Relaxed structures: Li7NbO6

Biaxial strain was applied to Li7NbO6 in the (11-20) plane. Positive strain is tensile. Indices refer to the conventional cell of the ordered crystal (R3). The atoms and the rest of the lattice relaxed, so that the only stress is the imposed one.

Li7NbO6 (R3), relaxed in LDA (SIESTA):
{"group": "R3", "cell": {"a": 5.494, "c": 14.352}, "sites": [["Li", "3a", 0, 0, 0.345], ["Li", "9b", 0.0574, 0.3425, 0.2195], ["Li", "9b", 0.0635, 0.6823, 0.4481], ["Nb", "3a", 0, 0, 0.9998], ["O", "9b", 0.0119, 0.7156, 0.9187], ["O", "9b", 0.0187, 0.3879, 0.7485]]}

Li7NbO6 (R3), -1% biaxial strain in the (11-20) plane, relaxed in r2SCAN (VASP):
14
Lattice="0.3989 -5.7312 0.0076 4.1596 -2.8685 -2.7721 4.1624 -2.8757 2.7837" pbc="T T T"
O 4.902 -6.854 -1.806
Li 3.722 -5.283 -1.672
Li 5.996 -5.405 -1.208
O 4.899 -3.767 -1.152
O 2.194 -5.862 -0.819
Li 3.387 -7.416 -0.697
Li 5.714 -7.49 -0.015
Nb 0.408 -5.736 0.01
Li 5.116 -4.206 0.644
O 6.415 -5.697 0.68
Li 2.87 -5.951 1.049
O 3.989 -7.578 1.142
Li 5.045 -6.145 1.942
O 3.744 -4.663 2.037

Li7NbO6 (R3), -1% biaxial strain in the (11-20) plane, relaxed in PBEsol (VASP):
14
Lattice="0.3865 -5.7289 0.0089 4.157 -2.858 -2.7801 4.1605 -2.8664 2.794" pbc="T T T"
O 4.891 -6.847 -1.811
Li 3.712 -5.269 -1.673
Li 5.996 -5.389 -1.215
O 4.891 -3.751 -1.159
O 2.18 -5.856 -0.817
Li 3.373 -7.422 -0.694
Li 5.705 -7.476 -0.014
Nb 0.007 -0.005 0.003
Li 5.106 -4.183 0.647
O 6.413 -5.682 0.68
Li 2.857 -5.935 1.05
O 3.981 -7.572 1.152
Li 5.041 -6.137 1.957
O 3.738 -4.651 2.047

Li7NbO6 (R3), -1% biaxial strain in the (11-20) plane, relaxed in LDA (SIESTA):
14
Lattice="0.3661 -5.6734 0.0079 4.1161 -2.8187 -2.7641 4.1192 -2.8261 2.7764" pbc="T T T"
O 4.832 -6.761 -1.795
Li 3.662 -5.202 -1.655
Li 5.936 -5.327 -1.217
O 4.849 -3.699 -1.148
O 2.147 -5.796 -0.823
Li 3.325 -7.352 -0.686
Li 5.647 -7.402 -0.011
Nb 0.369 -5.673 0.01
Li 5.041 -4.126 0.637
O 6.336 -5.608 0.674
Li 2.818 -5.859 1.037
O 3.926 -7.481 1.136
Li 4.994 -6.064 1.947
O 3.691 -4.602 2.037

Li7NbO6 (R3), +1% biaxial strain in the (11-20) plane, relaxed in r2SCAN (VASP):
14
Lattice="0.407 -5.847 -0.0097 4.2476 -2.9347 -2.7414 4.2427 -2.9257 2.7246" pbc="T T T"
O 4.996 -7.023 -1.792
Li 3.803 -5.387 -1.658
Li 6.121 -5.53 -1.223
O 5.017 -3.861 -1.162
O 2.211 -5.96 -0.868
Li 3.452 -7.541 -0.724
Li 5.81 -7.662 0.009
Li 5.255 -4.307 0.621
O 6.574 -5.824 0.658
Li 2.905 -6.045 1.02
O 4.05 -7.707 1.098
Li 5.131 -6.274 1.887
O 3.848 -4.732 1.961
Nb 4.246 -2.937 2.72

Li7NbO6 (R3), +1% biaxial strain in the (11-20) plane, relaxed in PBEsol (VASP):
14
Lattice="0.3944 -5.8447 -0.0071 4.2446 -2.9233 -2.7484 4.241 -2.9168 2.7361" pbc="T T T"
O 4.981 -7.015 -1.792
Li 3.79 -5.368 -1.662
Li 6.125 -5.523 -1.225
O 5.013 -3.845 -1.167
O 2.196 -5.951 -0.863
Li 3.43 -7.541 -0.721
Li 5.785 -7.644 0.008
Nb 0.005 -0.012 -0.002
Li 5.249 -4.286 0.624
O 6.573 -5.812 0.663
Li 2.901 -6.034 1.022
O 4.042 -7.702 1.111
Li 5.127 -6.265 1.905
O 3.844 -4.716 1.971

Li7NbO6 (R3), +1% biaxial strain in the (11-20) plane, relaxed in LDA (SIESTA):
14
Lattice="0.3735 -5.7881 -0.0084 4.2023 -2.8833 -2.7317 4.1994 -2.8756 2.7191" pbc="T T T"
O 4.92 -6.928 -1.775
Li 3.74 -5.304 -1.644
Li 6.063 -5.459 -1.227
O 4.97 -3.794 -1.156
O 2.162 -5.891 -0.868
Li 3.38 -7.468 -0.712
Li 5.731 -7.565 0.009
Li 5.183 -4.229 0.614
O 6.495 -5.736 0.658
Li 2.86 -5.955 1.011
O 3.986 -7.606 1.098
Li 5.078 -6.189 1.894
O 3.794 -4.667 1.962
Nb 4.2 -2.882 2.717

Li7NbO6 (R3), +2% biaxial strain in the (11-20) plane, relaxed in r2SCAN (VASP):
14
Lattice="0.411 -5.9049 -0.0175 4.2892 -2.9673 -2.7272 4.285 -2.9511 2.7038" pbc="T T T"
O 5.04 -7.109 -1.78
Li 3.843 -5.441 -1.659
Li 6.188 -5.59 -1.221
O 5.075 -3.911 -1.167
O 2.221 -6.015 -0.884
Li 3.48 -7.613 -0.731
Li 5.854 -7.728 0.01
Li 5.32 -4.35 0.613
O 6.651 -5.888 0.656
Li 2.936 -6.094 1.001
O 4.087 -7.776 1.085
Li 5.167 -6.336 1.876
O 3.895 -4.767 1.932
Nb 4.288 -2.969 2.7

Li7NbO6 (R3), +2% biaxial strain in the (11-20) plane, relaxed in PBEsol (VASP):
14
Lattice="0.3983 -5.9026 -0.0131 4.2884 -2.9549 -2.7344 4.2812 -2.943 2.7108" pbc="T T T"
O 5.027 -7.099 -1.783
Li 3.825 -5.413 -1.655
Li 6.19 -5.587 -1.228
O 5.072 -3.888 -1.169
O 2.206 -6 -0.879
Li 3.461 -7.603 -0.733
Li 5.824 -7.731 0.012
Li 5.317 -4.335 0.615
O 6.654 -5.876 0.655
Li 2.923 -6.084 1.01
O 4.075 -7.771 1.095
Li 5.171 -6.331 1.882
O 3.896 -4.751 1.939
Nb 4.285 -2.958 2.706

Li7NbO6 (R3), +2% biaxial strain in the (11-20) plane, relaxed in LDA (SIESTA):
14
Lattice="0.3772 -5.8454 -0.0132 4.245 -2.914 -2.7159 4.2399 -2.9019 2.6953" pbc="T T T"
O 4.964 -7.01 -1.763
Li 3.776 -5.348 -1.635
Li 6.126 -5.525 -1.227
O 5.03 -3.839 -1.159
O 2.172 -5.94 -0.883
Li 3.407 -7.526 -0.72
Li 5.773 -7.648 0.014
Li 5.253 -4.277 0.607
O 6.575 -5.799 0.654
Li 2.884 -6.007 1.002
O 4.019 -7.675 1.085
Li 5.119 -6.253 1.874
O 3.845 -4.701 1.93
Nb 4.24 -2.911 2.691

Li7NbO6 (R3), +2% biaxial strain in the (11-20) plane, other dimensions held, relaxed in r2SCAN (VASP):
14
Lattice="0.411 -5.9049 0 4.2871 -2.9592 -2.7557 4.2871 -2.9592 2.7557" pbc="T T T"
O 5.035 -7.102 -1.789
Li 3.836 -5.434 -1.667
Li 6.192 -5.585 -1.214
O 5.068 -3.897 -1.173
O 2.226 -6.023 -0.858
Li 3.479 -7.618 -0.719
Li 5.841 -7.718 0.027
Nb 0.01 -0.018 -0.003
Li 5.315 -4.346 0.633
O 6.65 -5.886 0.673
Li 2.941 -6.103 1.039
O 4.099 -7.791 1.135
Li 5.17 -6.339 1.927
O 3.9 -4.777 1.989

Li7NbO6 (R3), +2% biaxial strain in the (11-20) plane, other dimensions held, relaxed in PBEsol (VASP):
14
Lattice="0.3983 -5.9026 0 4.2848 -2.9489 -2.7631 4.2848 -2.9489 2.7631" pbc="T T T"
O 5.023 -7.094 -1.795
Li 3.817 -5.415 -1.669
Li 6.192 -5.578 -1.222
O 5.061 -3.879 -1.178
O 2.21 -6.012 -0.855
Li 3.463 -7.616 -0.719
Li 5.822 -7.708 0.02
Nb 0.009 -0.016 -0.003
Li 5.306 -4.324 0.632
O 6.65 -5.872 0.672
Li 2.928 -6.091 1.046
O 4.088 -7.785 1.142
Li 5.178 -6.335 1.934
O 3.896 -4.759 1.995

Li7NbO6 (R3), +2% biaxial strain in the (11-20) plane, other dimensions held, relaxed in LDA (SIESTA):
14
Lattice="0.3772 -5.8454 0 4.2425 -2.9079 -2.748 4.2425 -2.9079 2.748" pbc="T T T"
O 4.96 -7.004 -1.779
Li 3.766 -5.348 -1.65
Li 6.127 -5.516 -1.225
O 5.019 -3.826 -1.168
O 2.176 -5.95 -0.86
Li 3.41 -7.539 -0.707
Li 5.768 -7.633 0.02
Nb 0.004 -0.01 -0.003
Li 5.244 -4.267 0.623
O 6.571 -5.795 0.669
Li 2.89 -6.015 1.038
O 4.031 -7.69 1.131
Li 5.129 -6.258 1.924
O 3.846 -4.709 1.988
